Relaxed structures: In4PAs2Sb

The P and As atoms of In4PAs2Sb were arranged in different patterns on the sites that they share. All patterns used one cell of 16 atoms with 6 of these sites, and the atoms and the lattice relaxed.

In4PAs2Sb (P3m1), P3m1 order with 20% unlike pairs, relaxed in r2SCAN:
{"group": "P3m1", "cell": {"a": 4.351, "c": 14.348}, "sites": [["As", "1b", "1/3", "2/3", 0.3159], ["As", "1c", "2/3", "1/3", 0.0701], ["In", "1b", "1/3", "2/3", 0.0095], ["In", "1b", "1/3", "2/3", 0.5011], ["In", "1c", "2/3", "1/3", 0.2553], ["In", "1c", "2/3", "1/3", 0.7332], ["P", "1c", "2/3", "1/3", 0.5547], ["Sb", "1b", "1/3", "2/3", 0.8121]]}

In4PAs2Sb (P3m1), P3m1 order with 20% unlike pairs, relaxed in PBEsol:
{"group": "P3m1", "cell": {"a": 4.332, "c": 14.268}, "sites": [["As", "1a", 0, 0, 0.0702], ["As", "1c", "2/3", "1/3", 0.3159], ["In", "1a", 0, 0, 0.2557], ["In", "1a", 0, 0, 0.7325], ["In", "1c", "2/3", "1/3", 0.0098], ["In", "1c", "2/3", "1/3", 0.5015], ["P", "1a", 0, 0, 0.5541], ["Sb", "1c", "2/3", "1/3", 0.8122]]}

In4PAs2Sb (P3m1), P3m1 order with 40% unlike pairs, relaxed in r2SCAN:
{"group": "P3m1", "cell": {"a": 4.352, "c": 14.345}, "sites": [["As", "1c", "2/3", "1/3", 0.0731], ["As", "1c", "2/3", "1/3", 0.5525], ["In", "1a", 0, 0, 0.0126], ["In", "1a", 0, 0, 0.4917], ["In", "1c", "2/3", "1/3", 0.2584], ["In", "1c", "2/3", "1/3", 0.7365], ["P", "1a", 0, 0, 0.3122], ["Sb", "1a", 0, 0, 0.8151]]}

In4PAs2Sb (P3m1), P3m1 order with 40% unlike pairs, relaxed in PBEsol:
{"group": "P3m1", "cell": {"a": 4.335, "c": 14.255}, "sites": [["As", "1c", "2/3", "1/3", 0.4484], ["As", "1c", "2/3", "1/3", 0.9266], ["In", "1b", "1/3", "2/3", 0.509], ["In", "1b", "1/3", "2/3", 0.9863], ["In", "1c", "2/3", "1/3", 0.2643], ["In", "1c", "2/3", "1/3", 0.7404], ["P", "1b", "1/3", "2/3", 0.6887], ["Sb", "1b", "1/3", "2/3", 0.1844]]}

In4PAs2Sb (P3m1), P3m1 order with 30% unlike pairs, relaxed in r2SCAN:
{"group": "P3m1", "cell": {"a": 4.352, "c": 28.692}, "sites": [["As", "1b", "1/3", "2/3", 0.8458], ["As", "1c", "2/3", "1/3", 0.223], ["As", "1c", "2/3", "1/3", 0.4627], ["As", "1c", "2/3", "1/3", 0.723], ["In", "1b", "1/3", "2/3", 0.2534], ["In", "1b", "1/3", "2/3", 0.4929], ["In", "1b", "1/3", "2/3", 0.7533], ["In", "1b", "1/3", "2/3", 0.9929], ["In", "1c", "2/3", "1/3", 0.131], ["In", "1c", "2/3", "1/3", 0.37], ["In", "1c", "2/3", "1/3", 0.631], ["In", "1c", "2/3", "1/3", 0.8763], ["P", "1b", "1/3", "2/3", 0.3431], ["P", "1c", "2/3", "1/3", 0.9661], ["Sb", "1b", "1/3", "2/3", 0.0917], ["Sb", "1b", "1/3", "2/3", 0.5917]]}

In4PAs2Sb (P3m1), P3m1 order with 30% unlike pairs, relaxed in PBEsol:
{"group": "P3m1", "cell": {"a": 4.334, "c": 28.519}, "sites": [["As", "1b", "1/3", "2/3", 0.8462], ["As", "1c", "2/3", "1/3", 0.2234], ["As", "1c", "2/3", "1/3", 0.4624], ["As", "1c", "2/3", "1/3", 0.7233], ["In", "1b", "1/3", "2/3", 0.2537], ["In", "1b", "1/3", "2/3", 0.4923], ["In", "1b", "1/3", "2/3", 0.7536], ["In", "1b", "1/3", "2/3", 0.9924], ["In", "1c", "2/3", "1/3", 0.1314], ["In", "1c", "2/3", "1/3", 0.3693], ["In", "1c", "2/3", "1/3", 0.6312], ["In", "1c", "2/3", "1/3", 0.8764], ["P", "1b", "1/3", "2/3", 0.3435], ["P", "1c", "2/3", "1/3", 0.9663], ["Sb", "1b", "1/3", "2/3", 0.0915], ["Sb", "1b", "1/3", "2/3", 0.5913]]}

In4PAs2Sb (P3m1), P3m1 order with 10% unlike pairs, relaxed in r2SCAN:
{"group": "P3m1", "cell": {"a": 4.352, "c": 28.691}, "sites": [["As", "1b", "1/3", "2/3", 0.8428], ["As", "1c", "2/3", "1/3", 0.2261], ["As", "1c", "2/3", "1/3", 0.72], ["As", "1c", "2/3", "1/3", 0.9657], ["In", "1b", "1/3", "2/3", 0.2565], ["In", "1b", "1/3", "2/3", 0.4898], ["In", "1b", "1/3", "2/3", 0.7502], ["In", "1b", "1/3", "2/3", 0.996], ["In", "1c", "2/3", "1/3", 0.1341], ["In", "1c", "2/3", "1/3", 0.3732], ["In", "1c", "2/3", "1/3", 0.6279], ["In", "1c", "2/3", "1/3", 0.8731], ["P", "1b", "1/3", "2/3", 0.3462], ["P", "1c", "2/3", "1/3", 0.4631], ["Sb", "1b", "1/3", "2/3", 0.0948], ["Sb", "1b", "1/3", "2/3", 0.5887]]}

In4PAs2Sb (P3m1), P3m1 order with 10% unlike pairs, relaxed in PBEsol:
{"group": "P3m1", "cell": {"a": 4.333, "c": 28.531}, "sites": [["As", "1b", "1/3", "2/3", 0.8427], ["As", "1c", "2/3", "1/3", 0.2266], ["As", "1c", "2/3", "1/3", 0.7198], ["As", "1c", "2/3", "1/3", 0.9659], ["In", "1b", "1/3", "2/3", 0.257], ["In", "1b", "1/3", "2/3", 0.4889], ["In", "1b", "1/3", "2/3", 0.75], ["In", "1b", "1/3", "2/3", 0.9962], ["In", "1c", "2/3", "1/3", 0.1347], ["In", "1c", "2/3", "1/3", 0.3729], ["In", "1c", "2/3", "1/3", 0.6276], ["In", "1c", "2/3", "1/3", 0.8731], ["P", "1b", "1/3", "2/3", 0.3467], ["P", "1c", "2/3", "1/3", 0.4629], ["Sb", "1b", "1/3", "2/3", 0.0949], ["Sb", "1b", "1/3", "2/3", 0.588]]}
